Tetragonal Y3CuO from first principles

Y3CuO was modelled from Sc3CuO (P4/mbm) by replacing Sc by Y.

How was it computed?
r2SCAN: meta-GGA DFT (VASP), gave the structure
PBEsol: plane-wave DFT (VASP), relaxed for itself
MACE-MPA-0: machine-learned potential, relaxed for itself

Computing times, on virtual CPUs of a shared AMD EPYC server
Method | k-points | One run
r2SCAN (VASP) | 6×6×8 | not given
PBEsol (VASP) | 6×6×8 | not given
r2SCAN+D3(BJ) (our DFT code) | 6×6×8 | 44 s on 1 CPU
MACE-MPA-0 | n/a | under 1 s on 1 CPU
One run is the wall time to compute the 10-atom cell from scratch, at fixed geometry with those k-points, plus any analysis of its bands, orbitals and charges, which differs between methods.

A machine-learned potential finds that this structure, once disturbed, distorts and gains at least 79 meV per atom. Optical values are for the mean permittivity over polarisations, from direct transitions, broadened by 0.1 eV or more, and lack excitons, local fields and phonons. They have a k-mesh of their own (10×10×12), which can leave them a few per cent off. Free electrons have Gaussian fillings of 0.2 eV here, and an assumed damping of 0.1 eV. In tests on known metals, the reflectance of orange or red light was typically 5 points off, but up to 30 in coloured ones such as copper and gold. In tests on known crystals, the index and extinction at 193 nm were typically 0.1 off, and at times 0.6.

Where are the atoms?
data_Y3CuO
_symmetry_space_group_name_H-M 'P4/mbm'
_symmetry_Int_Tables_number 127
_cell_length_a 6.519
_cell_length_b 6.519
_cell_length_c 4.807
_cell_angle_alpha 90
_cell_angle_beta 90
_cell_angle_gamma 90
loop_
_atom_site_label
_atom_site_fract_x
_atom_site_fract_y
_atom_site_fract_z
O1 0 0 0.5
Y1 0 0 0
Y2 0.3117 0.1883 0.5
Cu1 0 0.5 0

What does the calculation predict?
Property | r2SCAN | PBEsol | MACE-MPA-0
Formation energy (eV/atom) | −1.319 | −1.263 | −1.263
Volume per atom (Å³) | 20.43 | 19.71 | 20.33
Reflectance at 589 nm (%) | 51.2 | 48.8 | n/a
Refractive index at 589 nm | 2.29 | 2.48 | n/a
Extinction coefficient at 193 nm | 1.54 | 1.55 | n/a

It has no band gap in r2SCAN, and the states at the Fermi level are mainly Y d.

What is known of its stability?
At 0 K, PBEsol in our DFT code finds no imaginary vibration at the zone centre, though MACE-MPA-0 finds it unstable, with imaginary vibration in a supercell of 80 atoms (down to 77i cm⁻¹).